Crystal record: TaNb2V3N6 (Amm2)

This crystal was built from TaNb5N6 (P-62m; itself made from NbN by substitution) by replacing 60% of the Nb by V in an ordered pattern.

How was it computed?
We optimised the atoms and lattice with plane-wave r2SCAN in VASP, keeping the symmetry. We then ran PBE (GPAW) on the result. For comparison we relaxed it with PBEsol (VASP) and the machine-learned potential PET-OMAD-S.

Computing times, on virtual CPUs of a shared server
Method | k-points | One run
r2SCAN (VASP) | 8×8×6 | not given
r2SCAN (GPAW) | 8×8×6 | 17 min on 8 CPUs
PBEsol (VASP) | 8×8×6 | not given
PBE (GPAW) | 8×8×6 | 6.7 min on 8 CPUs
r2SCAN+rVV10 (VASP) | 8×8×6 | not given
PET-OMAD-S | n/a | under 1 s on 1 CPU
One run is the wall time to compute the 12-atom cell from scratch, at fixed geometry with those k-points, plus any analysis of its bands, orbitals and charges, which differs between methods.

The density of states is a broadened average over interpolated bands, and can be 20% or more from the value at the Fermi level itself.

Where are the atoms?
The crystal is orthorhombic (Amm2). Its primitive cell in extended XYZ format, in Å:
12
Lattice="4.9663 0 0 -2.4831 4.3202 0 0 0 5.3948" pbc="T T T"
N -1.632 2.888 4.019
N -1.632 2.888 1.376
N 3.267 0 4.019
N 3.267 0 1.376
N 0.851 1.432 4.019
N 0.851 1.432 1.376
V 1.658 0 0
V 2.483 1.44 2.697
V 0 2.88 2.697
Nb 4.134 1.444 0
Nb 1.651 2.876 0
Ta 0.002 0 2.697

What does the calculation predict?
Formation energy (eV/atom): r2SCAN gives −1.280, PBEsol gives −1.287, PET-OMAD-S gives −1.280
Volume per atom (Å³): r2SCAN gives 9.65, PBEsol gives 9.44, PET-OMAD-S gives 9.44
Bulk modulus (GPa): PET-OMAD-S gives 309
Density of states within 0.4 eV of E_F (states/eV per atom): r2SCAN gives 0.25, PBEsol gives 0.31, PBE gives 0.31

It has no band gap in r2SCAN, and the states at the Fermi level are mainly V d and Nb d.

What is known of its stability?
At 0 K, PET-OMAD-S finds no imaginary vibration at the zone centre. Its r2SCAN energy of mixing from TaNb5N6 and TaV5N6 in the P-62m structure is +19 meV/atom.